Relaxed structures: Fe2Ni

Films of Fe2Ni with (10-10) faces were cut to different thicknesses. Each has the bulk's composition, and bare surfaces. Indices refer to the conventional cell of the ordered crystal (P-3m1). On the cubic axes of the simpler crystal in which Fe and Ni aren't told apart, (10-10) is of the type {211}. The in-plane lattice was held at the bulk's, and all atoms relaxed.

The (10-10) surface of Fe2Ni (P-3m1), 3.5 Å film, spin-polarized, relaxed in PBE (GPAW):
3
Lattice="4.0394 0 0 0 2.4718 0 0 0 15.3259" pbc="T T F"
Fe 0 2.172 6.58
Ni 2.02 1.236 7.663
Fe 0 0.3 8.746

The (10-10) surface of Fe2Ni (P-3m1), 7.0 Å film, spin-polarized, relaxed in PBE (GPAW):
6
Lattice="4.0394 0 0 0 2.4718 0 0 0 18.8148" pbc="T T F"
Fe 0 1.854 7.012
Ni 2.02 0.618 7.459
Fe 0 0.618 9.236
Fe 2.02 1.854 9.579
Ni 0 1.854 11.356
Fe 2.02 0.618 11.802

The (10-10) surface of Fe2Ni (P-3m1), 10.5 Å film, spin-polarized, relaxed in PBE (GPAW):
9
Lattice="4.0394 0 0 0 2.4718 0 0 0 22.3037" pbc="T T F"
Fe 0 2.203 6.618
Ni 2.02 1.163 7.586
Fe 0 0.397 8.844
Fe 2.02 2.043 9.97
Ni 0 1.236 11.152
Fe 2.02 0.429 12.334
Fe 0 2.075 13.46
Ni 2.02 1.309 14.718
Fe 0 0.269 15.685

The (10-10) surface of Fe2Ni (P-3m1), 14.0 Å film, spin-polarized, relaxed in PBE (GPAW):
12
Lattice="4.0394 0 0 0 2.4718 0 0 0 25.7926" pbc="T T F"
Fe 0 2.196 6.617
Ni 2.02 1.15 7.574
Fe 0 0.398 8.848
Fe 2.02 2.028 9.949
Ni 0 1.25 11.168
Fe 2.02 0.376 12.294
Fe 0 2.095 13.499
Ni 2.02 1.222 14.624
Fe 0 0.443 15.843
Fe 2.02 2.074 16.945
Ni 0 1.322 18.219
Fe 2.02 0.276 19.175
